Relaxed structures: ZrTiTa2Mo6

Biaxial strain was applied to ZrTiTa2Mo6 in the (001) plane. Positive strain is tensile. Indices refer to the conventional cell of the ordered crystal (Amm2). The atoms and the rest of the lattice relaxed, so that the only stress is the imposed one.

ZrTiTa2Mo6 (Amm2), -0.5% biaxial strain in the (001) plane, relaxed in r2SCAN:
{"group": "Amm2", "cell": {"a": 3.185, "b": 4.613, "c": 22.545}, "sites": [["Mo", "2a", 0, 0, 0.2021], ["Mo", "2a", 0, 0, 0.4017], ["Mo", "2a", 0, 0, 0.9957], ["Mo", "2b", 0.5, 0, 0.4965], ["Mo", "2b", 0.5, 0, 0.7013], ["Mo", "2b", 0.5, 0, 0.9015], ["Ta", "2a", 0, 0, 0.801], ["Ta", "2b", 0.5, 0, 0.3009], ["Ti", "2a", 0, 0, 0.5993], ["Zr", "2b", 0.5, 0, 0.0998]]}

ZrTiTa2Mo6 (Amm2), -0.5% biaxial strain in the (001) plane, relaxed in PBEsol:
{"group": "Amm2", "cell": {"a": 3.158, "b": 4.565, "c": 22.438}, "sites": [["Mo", "2a", 0, 0, 0.2018], ["Mo", "2a", 0, 0, 0.4018], ["Mo", "2a", 0, 0, 0.9961], ["Mo", "2b", 0.5, 0, 0.4969], ["Mo", "2b", 0.5, 0, 0.701], ["Mo", "2b", 0.5, 0, 0.9016], ["Ta", "2a", 0, 0, 0.8009], ["Ta", "2b", 0.5, 0, 0.3009], ["Ti", "2a", 0, 0, 0.5993], ["Zr", "2b", 0.5, 0, 0.0997]]}

ZrTiTa2Mo6 (Amm2), -1% biaxial strain in the (001) plane, relaxed in r2SCAN:
{"group": "Amm2", "cell": {"a": 3.169, "b": 4.59, "c": 22.657}, "sites": [["Mo", "2a", 0, 0, 0.2021], ["Mo", "2a", 0, 0, 0.4017], ["Mo", "2a", 0, 0, 0.9958], ["Mo", "2b", 0.5, 0, 0.4964], ["Mo", "2b", 0.5, 0, 0.7013], ["Mo", "2b", 0.5, 0, 0.9016], ["Ta", "2a", 0, 0, 0.8011], ["Ta", "2b", 0.5, 0, 0.301], ["Ti", "2a", 0, 0, 0.5992], ["Zr", "2b", 0.5, 0, 0.0997]]}

ZrTiTa2Mo6 (Amm2), -1% biaxial strain in the (001) plane, relaxed in PBEsol:
{"group": "Amm2", "cell": {"a": 3.142, "b": 4.543, "c": 22.549}, "sites": [["Mo", "2a", 0, 0, 0.2018], ["Mo", "2a", 0, 0, 0.4018], ["Mo", "2a", 0, 0, 0.9961], ["Mo", "2b", 0.5, 0, 0.4968], ["Mo", "2b", 0.5, 0, 0.701], ["Mo", "2b", 0.5, 0, 0.9017], ["Ta", "2a", 0, 0, 0.801], ["Ta", "2b", 0.5, 0, 0.301], ["Ti", "2a", 0, 0, 0.5992], ["Zr", "2b", 0.5, 0, 0.0996]]}

ZrTiTa2Mo6 (Amm2), -1.5% biaxial strain in the (001) plane, relaxed in r2SCAN:
{"group": "Amm2", "cell": {"a": 3.153, "b": 4.567, "c": 22.772}, "sites": [["Mo", "2a", 0, 0, 0.2021], ["Mo", "2a", 0, 0, 0.4017], ["Mo", "2a", 0, 0, 0.9958], ["Mo", "2b", 0.5, 0, 0.4964], ["Mo", "2b", 0.5, 0, 0.7014], ["Mo", "2b", 0.5, 0, 0.9016], ["Ta", "2a", 0, 0, 0.8012], ["Ta", "2b", 0.5, 0, 0.3011], ["Ti", "2a", 0, 0, 0.599], ["Zr", "2b", 0.5, 0, 0.0997]]}

ZrTiTa2Mo6 (Amm2), -1.5% biaxial strain in the (001) plane, relaxed in PBEsol:
{"group": "Amm2", "cell": {"a": 3.126, "b": 4.52, "c": 22.662}, "sites": [["Mo", "2a", 0, 0, 0.2018], ["Mo", "2a", 0, 0, 0.4018], ["Mo", "2a", 0, 0, 0.9961], ["Mo", "2b", 0.5, 0, 0.4968], ["Mo", "2b", 0.5, 0, 0.7011], ["Mo", "2b", 0.5, 0, 0.9017], ["Ta", "2a", 0, 0, 0.8011], ["Ta", "2b", 0.5, 0, 0.301], ["Ti", "2a", 0, 0, 0.599], ["Zr", "2b", 0.5, 0, 0.0995]]}

ZrTiTa2Mo6 (Amm2), -1.5% biaxial strain in the (001) plane, other dimensions held, relaxed in r2SCAN:
{"group": "Amm2", "cell": {"a": 3.153, "b": 4.567, "c": 22.436}, "sites": [["Mo", "2a", 0, 0, 0.2018], ["Mo", "2a", 0, 0, 0.4018], ["Mo", "2a", 0, 0, 0.9962], ["Mo", "2b", 0.5, 0, 0.4969], ["Mo", "2b", 0.5, 0, 0.701], ["Mo", "2b", 0.5, 0, 0.9016], ["Ta", "2a", 0, 0, 0.8009], ["Ta", "2b", 0.5, 0, 0.3008], ["Ti", "2a", 0, 0, 0.5993], ["Zr", "2b", 0.5, 0, 0.0998]]}

ZrTiTa2Mo6 (Amm2), -1.5% biaxial strain in the (001) plane, other dimensions held, relaxed in PBEsol:
{"group": "Amm2", "cell": {"a": 3.126, "b": 4.52, "c": 22.328}, "sites": [["Mo", "2a", 0, 0, 0.2015], ["Mo", "2a", 0, 0, 0.4019], ["Mo", "2a", 0, 0, 0.9965], ["Mo", "2b", 0.5, 0, 0.4973], ["Mo", "2b", 0.5, 0, 0.7007], ["Mo", "2b", 0.5, 0, 0.9017], ["Ta", "2a", 0, 0, 0.8008], ["Ta", "2b", 0.5, 0, 0.3008], ["Ti", "2a", 0, 0, 0.5992], ["Zr", "2b", 0.5, 0, 0.0997]]}
